Crystal record: CoPt3Ti3Al (C222)

CoPt3Ti3Al was modelled from CoAg3Al4 (C222; itself made from Al by substitution) by replacing 75% of the Al by Ti in an ordered pattern, then replacing Ag by Pt.

How was it computed?
PBEsol: plane-wave DFT (VASP), gave the structure
MACE-MPA-0: machine-learned potential, relaxed for itself
r2SCAN: meta-GGA DFT (VASP), at the PBEsol geometry

Computing times, on virtual CPUs of a shared Intel Xeon server
Method | k-points | One run
PBEsol (VASP) | 8×8×7 | not given
r2SCAN (VASP) | 8×8×7 | not given
OFR2 (VASP) | 8×8×7 | not given
MACE-MPA-0 | n/a | under 1 s on 1 CPU
PBEsol+DMFT (w2dynamics) | 8×8×6 | 24 min on 8 CPUs
One run is the wall time to compute the 8-atom cell from scratch, at fixed geometry with those k-points, plus any analysis of its bands, orbitals and charges, which differs between methods. DMFT's k-points and times are for primitive cells, which can have fewer atoms, and one run covers its bands and all the iterations of its loop.

The properties listed below are for a state with no moment on Co. The density of states is a broadened average over interpolated bands, and can be 20% or more from the value at the Fermi level itself.

Where are the atoms?
The crystal is orthorhombic (C222). Its primitive cell in JSON:
{"lattice_angstrom": [[2.7455, -3.8086, 0.0], [2.7455, 3.8086, 0.0], [0.0, 0.0, 5.5503]], "species": ["Ti", "Ti", "Ti", "Al", "Co", "Pt", "Pt", "Pt"], "fractional": [[0.0, 0.5, 0.689], [0.5, 0.5, 0.0], [0.5, 0.0, 0.311], [0.0, 0.0, 0.0], [0.0, 0.0, 0.5], [0.0, 0.5, 0.2053], [0.5, 0.5, 0.5], [0.5, 0.0, 0.7947]]}

What does the calculation predict?
Property | PBEsol | MACE-MPA-0 | r2SCAN
Formation energy (eV/atom) | −0.784 | −0.765 | n/a
Volume per atom (Å³) | 14.51 | 14.95 | n/a
Bulk modulus (GPa) | n/a | 169 | n/a
Density of states at E_F (states/eV per atom) | 0.72 | n/a | 0.65

It has no band gap in PBEsol. Dynamical mean-field theory (PBEsol+DMFT in w2dynamics; U = 7.3 eV and J = 0.88 eV on Co d; U = 3.7 eV and J = 0.57 eV on Ti d) describes the paramagnet at 600 K. Such results depend on U and J. The paramagnet is a Fermi liquid. It has a mass enhancement of 1.2 and no large unscreened d moment.

What is known of its stability?
At 0 K, MACE-MPA-0 finds no imaginary vibration in a supercell of 64 atoms.